KCoSe2 (C2/c)

KCoSe2 was derived from KFeSe2 (C2/c) by replacing Fe by Co.

VASP relaxed the cell in PBEsol, with PBE PAW potentials (K_sv, Co, Se), a 500 eV cutoff, Gaussian smearing of 0.1 eV. That geometry also served for PBE (GPAW). A copy was also relaxed with the machine-learned potential MACE-MPA-0.

Computing times, on virtual CPUs of a shared server
Method | k-points | One run
PBEsol (VASP) | 6×6×7 | not given
PBE (GPAW) | 6×6×7 | 6.6 min on 6 CPUs
MACE-MPA-0 | n/a | under 1 s on 1 CPU
One run is the wall time to compute the 8-atom cell from scratch, at fixed geometry with those k-points, plus any analysis of its bands, orbitals and charges, which differs between methods.

The density of states is a broadened average over interpolated bands, and can be 20% or more from the value at the Fermi level itself. Bulk KCoSe2 was computed with one antiparallel order, which can lower its symmetry. At its relaxed geometry under PBEsol, the parallel order ends about 15 meV per magnetic atom lower, so the moment, gap and stability given are not the ground state's.

Property | Method and value
Formation energy (eV/atom) | PBEsol gives −0.571, MACE-MPA-0 gives −0.591
Spin moment per atom (μB) | PBEsol gives 0.00, PBE gives 0.12
Volume per atom (Å³) | PBEsol gives 23.89, MACE-MPA-0 gives 26.61
Bulk modulus (GPa) | MACE-MPA-0 gives 18
Density of states at E_F (states/eV per atom) | PBEsol gives 0.85, PBE gives 0.69

It has no band gap in PBEsol, and the states at the Fermi level are mainly Co d and Se p. In GPAW, PBEsol converged to another spin state.

At 0 K, MACE-MPA-0 finds no imaginary vibration in a supercell of 64 atoms.

data_KCoSe2
_symmetry_space_group_name_H-M 'C2/c'
_symmetry_Int_Tables_number 15
_cell_length_a 6.964
_cell_length_b 11.076
_cell_length_c 5.384
_cell_angle_alpha 90
_cell_angle_beta 113.02
_cell_angle_gamma 90
loop_
_atom_site_label
_atom_site_fract_x
_atom_site_fract_y
_atom_site_fract_z
K1 0 0.3646 0.25
Co1 0 0.0027 0.25
Se1 0.1996 0.1163 0.0946